Relaxed structures: Hf2N2O

The N and O atoms of Hf2N2O were arranged in different patterns on the sites that they share. All patterns used one cell of 20 atoms with 12 of these sites, and the atoms and the lattice relaxed.

Hf2N2O (P2/c), relaxed in r2SCAN (VASP):
{"group": "P2/c", "cell": {"a": 5.778, "b": 5.457, "c": 7.875, "beta": 94.71}, "sites": [["Hf", "4g", 0.2112, 0.4888, 0.6455], ["Hf", "4g", 0.2791, 0.0001, 0.8568], ["N", "2e", 0, 0.1932, 0.75], ["N", "2f", 0.5, 0.2857, 0.75], ["N", "4g", 0.1527, 0.3474, 0.4001], ["O", "4g", 0.3504, 0.1523, 0.1015]]}

Hf2N2O (P2/c), relaxed in PBEsol (VASP):
{"group": "P2/c", "cell": {"a": 5.748, "b": 5.447, "c": 7.84, "beta": 94.45}, "sites": [["Hf", "4g", 0.2114, 0.4894, 0.6455], ["Hf", "4g", 0.2789, 0.0002, 0.8572], ["N", "2e", 0, 0.1942, 0.75], ["N", "2f", 0.5, 0.2846, 0.75], ["N", "4g", 0.1515, 0.348, 0.3995], ["O", "4g", 0.3514, 0.1522, 0.1022]]}

Hf2N2O (C2/c), relaxed in r2SCAN (VASP):
{"group": "C2/c", "cell": {"a": 9.514, "b": 5.384, "c": 5.716, "beta": 122.32}, "sites": [["Hf", "8f", 0.1114, 0.2387, 0.0716], ["N", "8f", 0.1496, 0.1088, 0.7479], ["O", "4e", 0, 0.4436, 0.25]]}

Hf2N2O (C2/c), relaxed in PBEsol (VASP):
{"group": "C2/c", "cell": {"a": 9.507, "b": 5.365, "c": 5.678, "beta": 122.37}, "sites": [["Hf", "8f", 0.1116, 0.2392, 0.0721], ["N", "8f", 0.1488, 0.1106, 0.7465], ["O", "4e", 0, 0.4449, 0.25]]}

Hf2N2O (P2), relaxed in r2SCAN (VASP):
{"group": "P2", "cell": {"a": 5.753, "b": 5.411, "c": 7.979, "beta": 94.59}, "sites": [["Hf", "2e", 0.214, 0.5006, 0.892], ["Hf", "2e", 0.2162, 0.5036, 0.3922], ["Hf", "2e", 0.2888, 0.999, 0.1162], ["Hf", "2e", 0.2902, 0.9935, 0.6014], ["N", "1c", 0.5, 0.7148, 0], ["N", "1d", 0.5, 0.2989, 0.5], ["N", "2e", 0.1492, 0.3528, 0.148], ["N", "2e", 0.152, 0.6488, 0.6519], ["N", "2e", 0.3464, 0.8569, 0.3513], ["O", "1a", 0, 0.8145, 0], ["O", "1b", 0, 0.1949, 0.5], ["O", "2e", 0.3572, 0.1572, 0.8488]]}

Hf2N2O (P2), relaxed in PBEsol (VASP):
{"group": "P2", "cell": {"a": 5.723, "b": 5.397, "c": 7.954, "beta": 94.34}, "sites": [["Hf", "2e", 0.2141, 0.5004, 0.8921], ["Hf", "2e", 0.2164, 0.5038, 0.3924], ["Hf", "2e", 0.2885, 0.9988, 0.1163], ["Hf", "2e", 0.2897, 0.9941, 0.6021], ["N", "1c", 0.5, 0.7158, 0], ["N", "1d", 0.5, 0.2973, 0.5], ["N", "2e", 0.1488, 0.3539, 0.1474], ["N", "2e", 0.152, 0.6474, 0.651], ["N", "2e", 0.3467, 0.8574, 0.3519], ["O", "1a", 0, 0.8138, 0], ["O", "1b", 0, 0.1958, 0.5], ["O", "2e", 0.3579, 0.1568, 0.8495]]}

Hf2N2O (P-1), relaxed in r2SCAN (VASP):
{"group": "P-1", "cell": {"a": 5.445, "b": 5.78, "c": 7.942, "alpha": 85.16, "beta": 89.92, "gamma": 88.93}, "sites": [["Hf", "2i", 0.239, 0.528, 0.8858], ["Hf", "2i", 0.2492, 0.5257, 0.4017], ["Hf", "2i", 0.2493, 0.9472, 0.1207], ["Hf", "2i", 0.2515, 0.9593, 0.5954], ["N", "2i", 0.0467, 0.2478, 0.4994], ["N", "2i", 0.1032, 0.6074, 0.1448], ["N", "2i", 0.3974, 0.5965, 0.654], ["N", "2i", 0.4034, 0.905, 0.3474], ["O", "2i", 0.0989, 0.8973, 0.8494], ["O", "2i", 0.4449, 0.2418, 0.998]]}

Hf2N2O (P-1), relaxed in PBEsol (VASP):
{"group": "P-1", "cell": {"a": 5.434, "b": 5.748, "c": 7.914, "alpha": 85.39, "beta": 89.94, "gamma": 88.87}, "sites": [["Hf", "2i", 0.2394, 0.5282, 0.8858], ["Hf", "2i", 0.249, 0.9481, 0.1207], ["Hf", "2i", 0.2491, 0.5257, 0.4014], ["Hf", "2i", 0.2518, 0.9598, 0.5957], ["N", "2i", 0.0453, 0.2479, 0.4993], ["N", "2i", 0.1038, 0.6076, 0.1444], ["N", "2i", 0.397, 0.597, 0.6533], ["N", "2i", 0.4035, 0.9035, 0.3481], ["O", "2i", 0.1002, 0.8969, 0.8499], ["O", "2i", 0.4462, 0.2419, 0.9984]]}
